Relaxed structures: Ga6Al2N3As5

In Ga6Al2N3As5, one N atom in 6 (site 2 of 3) was replaced by C, O or P. All runs used one cell of 32 atoms, in which the atoms and the lattice relaxed.

Ga6Al2N3As5 (P1), relaxed in r2SCAN+D3(BJ):
32
Lattice="0.0004 7.3242 -0.0001 -0.5456 -3.6622 6.351 11.9762 1.8317 0.0218" pbc="T T T"
Ga 11.858 1.832 0.241
As 2.258 3.663 0.181
Ga 11.859 5.494 0.241
As 2.259 7.325 0.181
Ga 9.391 3.664 0.956
Ga 9.391 7.326 0.956
N 11.337 3.663 1.135
N 11.337 7.325 1.135
Al 5.641 1.831 1.168
Al 5.641 5.493 1.168
As 8.062 1.833 1.683
As 8.062 5.495 1.683
Ga 2.641 0 2.581
As 5.025 0 2.604
Ga 2.641 3.662 2.581
As 5.025 3.662 2.604
Ga -0.012 1.831 3.047
Ga -0.012 5.494 3.047
N 1.973 1.831 3.357
N 1.973 5.493 3.357
Ga 8.513 1.83 3.948
Ga 8.513 5.492 3.948
As 10.895 1.832 4.192
As 10.895 5.494 4.191
Al 5.31 0 5.027
Al 5.31 3.662 5.027
As 7.733 -0.001 5.178
As 7.733 3.661 5.178
Ga 2.595 -1.831 5.276
Ga 2.595 1.831 5.276
N 4.626 -1.831 5.656
N 4.626 1.831 5.655

C substituting for N (site 2 of 3) in Ga6Al2N3As5 (P1), 1 in 6, relaxed in r2SCAN:
32
Lattice="0 7.2501 0 -0.6017 -3.625 6.4341 12.1521 1.8124 -0.069" pbc="T T T"
Ga 12.047 1.823 0.17
As 2.253 3.643 0.189
Ga 12.038 5.427 0.164
As 2.261 7.233 0.193
Ga 9.517 3.625 0.885
Ga 9.533 7.25 0.885
Al 5.673 1.812 1.138
N 11.462 3.621 1.07
Al 5.668 5.438 1.126
N 11.483 7.254 1.074
As 8.137 1.809 1.637
As 8.147 5.441 1.635
Ga 2.686 0.009 2.596
As 5.085 -0.013 2.614
Ga 2.679 3.615 2.593
As 5.08 3.638 2.612
Ga -0.008 1.807 3.067
Ga 0.002 5.443 3.077
N 1.955 1.809 3.373
N 1.982 5.442 3.401
Ga 8.632 1.811 3.928
Ga 8.694 5.439 3.906
As 11.015 1.813 4.173
As 11.057 5.437 4.177
Al 5.328 0.003 5.049
Al 5.329 3.622 5.048
As 7.808 -0.024 5.167
As 7.813 3.649 5.168
Ga 2.592 -1.812 5.344
Ga 2.646 1.812 5.308
N 4.637 -1.812 5.699
C 4.628 1.813 5.653

C substituting for N (site 2 of 3) in Ga6Al2N3As5 (P1), 1 in 6, relaxed in PBEsol:
32
Lattice="0.0001 7.2255 0 -0.6012 -3.6127 6.4349 12.1194 1.8065 -0.071" pbc="T T T"
Ga 12.016 1.817 0.177
As 2.256 3.635 0.186
Ga 12.007 5.408 0.17
As 2.265 7.204 0.19
Ga 9.504 3.612 0.908
Ga 9.522 7.227 0.908
Al 5.646 1.806 1.114
N 11.444 3.609 1.078
Al 5.635 5.42 1.097
N 11.468 7.229 1.083
As 8.1 1.802 1.635
As 8.105 5.424 1.621
Ga 2.693 0.007 2.596
As 5.101 -0.014 2.611
Ga 2.685 3.605 2.594
As 5.095 3.627 2.609
Ga -0.006 1.8 3.071
Ga 0.007 5.426 3.084
N 1.955 1.802 3.363
N 1.983 5.424 3.395
Ga 8.579 1.804 3.933
Ga 8.65 5.42 3.897
As 10.969 1.807 4.18
As 11.017 5.419 4.184
Al 5.31 -0.002 5.052
Al 5.312 3.615 5.051
As 7.784 -0.031 5.197
As 7.79 3.643 5.198
Ga 2.579 -1.806 5.332
Ga 2.629 1.806 5.284
C 4.603 1.807 5.624
N 4.613 -1.806 5.675

C substituting for N (site 2 of 3) in Ga6Al2N3As5 (P1), 1 in 6, relaxed in r2SCAN+D3(BJ):
32
Lattice="0.0001 7.2131 0.0001 -0.5991 -3.6065 6.409 12.0999 1.8033 -0.0687" pbc="T T T"
Ga 11.993 1.813 0.17
As 2.244 3.626 0.189
Ga 11.984 5.4 0.164
As 2.252 7.194 0.193
Ga 9.476 3.606 0.883
Ga 9.492 7.214 0.883
Al 5.648 1.803 1.133
N 11.415 3.603 1.066
Al 5.644 5.411 1.119
N 11.436 7.217 1.07
As 8.097 1.8 1.632
As 8.107 5.414 1.627
Ga 2.678 0.008 2.586
As 5.069 -0.013 2.605
Ga 2.67 3.598 2.584
As 5.064 3.62 2.603
Ga -0.008 1.797 3.055
Ga 0.003 5.416 3.066
N 1.949 1.799 3.358
N 1.976 5.414 3.387
Ga 8.59 1.802 3.914
Ga 8.655 5.411 3.889
As 10.965 1.804 4.158
As 11.009 5.409 4.163
Al 5.306 0.001 5.03
Al 5.307 3.606 5.029
As 7.772 -0.026 5.151
As 7.777 3.632 5.152
Ga 2.581 -1.803 5.322
Ga 2.635 1.803 5.282
C 4.609 1.804 5.627
N 4.617 -1.803 5.674

P substituting for N (site 2 of 3) in Ga6Al2N3As5 (P1), 1 in 6, relaxed in r2SCAN:
32
Lattice="-0.0003 7.4734 -0.0008 -0.5677 -3.7374 6.4667 12.1894 1.8679 -0.002" pbc="T T T"
Ga 12.06 1.898 0.232
As 2.226 3.721 0.199
Ga 12.028 5.57 0.214
As 2.255 7.49 0.207
Ga 9.504 3.71 0.925
Ga 9.56 7.497 0.93
N 11.454 3.725 1.109
N 11.52 7.492 1.128
Al 5.759 1.866 1.223
Al 5.823 5.608 1.475
As 8.201 1.856 1.713
As 8.284 5.614 1.702
Ga 2.663 -0.013 2.637
Ga 2.648 3.755 2.629
As 5.069 0.031 2.68
As 5.062 3.708 2.676
Ga -0.076 1.852 3.037
Ga -0.02 5.623 3.083
N 1.9 1.852 3.356
N 1.995 5.619 3.436
Ga 8.662 1.862 4.007
Ga 8.836 5.606 3.967
As 11.073 1.867 4.226
As 11.196 5.605 4.235
Al 5.529 -0.248 5.046
Al 5.535 3.981 5.045
As 7.948 -0.055 5.196
As 7.966 3.786 5.201
Ga 2.33 1.866 5.309
Ga 2.597 -1.867 5.389
P 4.658 1.867 5.717
N 4.738 -1.87 5.792

P substituting for N (site 2 of 3) in Ga6Al2N3As5 (P1), 1 in 6, relaxed in PBEsol:
32
Lattice="0 7.4642 -0.0005 -0.5636 -3.7325 6.4545 12.1608 1.8661 0.0035" pbc="T T T"
As 2.229 3.713 0.196
Ga 11.999 5.564 0.231
As 2.262 7.482 0.205
Ga 12.035 1.896 0.25
Ga 9.496 3.704 0.95
Ga 9.56 7.493 0.954
N 11.438 3.718 1.119
N 11.513 7.482 1.141
Al 5.729 1.864 1.205
Al 5.79 5.603 1.449
As 8.169 1.852 1.706
As 8.254 5.612 1.681
Ga 2.66 -0.012 2.638
Ga 2.641 3.748 2.63
As 5.072 0.036 2.677
As 5.062 3.7 2.671
Ga -0.073 1.847 3.034
Ga -0.008 5.617 3.086
N 1.898 1.848 3.339
N 1.998 5.613 3.426
Ga 8.623 1.861 4.008
Ga 8.812 5.601 3.952
As 11.037 1.865 4.231
As 11.173 5.598 4.241
Al 5.518 -0.252 5.044
Al 5.526 3.982 5.042
As 7.935 -0.06 5.211
As 7.955 3.789 5.217
Ga 2.312 1.863 5.288
Ga 2.601 -1.865 5.369
P 4.638 1.866 5.678
N 4.706 -1.868 5.769

P substituting for N (site 2 of 3) in Ga6Al2N3As5 (P1), 1 in 6, relaxed in r2SCAN+D3(BJ):
32
Lattice="-0.0003 7.4406 -0.0005 -0.5629 -3.7207 6.4376 12.1306 1.8597 0.002" pbc="T T T"
Ga 12.001 1.889 0.236
As 2.216 3.702 0.2
Ga 11.968 5.547 0.218
As 2.246 7.458 0.209
Ga 9.457 3.694 0.927
Ga 9.515 7.466 0.932
N 11.401 3.707 1.107
N 11.47 7.458 1.126
Al 5.728 1.858 1.218
Al 5.796 5.584 1.467
As 8.157 1.848 1.706
As 8.243 5.591 1.694
Ga 2.653 -0.013 2.627
Ga 2.636 3.737 2.619
As 5.05 0.032 2.671
As 5.041 3.691 2.666
Ga -0.075 1.843 3.023
Ga -0.016 5.599 3.071
N 1.895 1.844 3.339
N 1.99 5.594 3.421
Ga 8.614 1.855 3.992
Ga 8.793 5.583 3.951
As 11.017 1.859 4.212
As 11.144 5.58 4.222
Al 5.504 -0.247 5.026
Al 5.511 3.964 5.025
As 7.91 -0.054 5.178
As 7.929 3.771 5.183
Ga 2.319 1.858 5.287
Ga 2.594 -1.859 5.366
P 4.637 1.859 5.688
N 4.71 -1.862 5.765
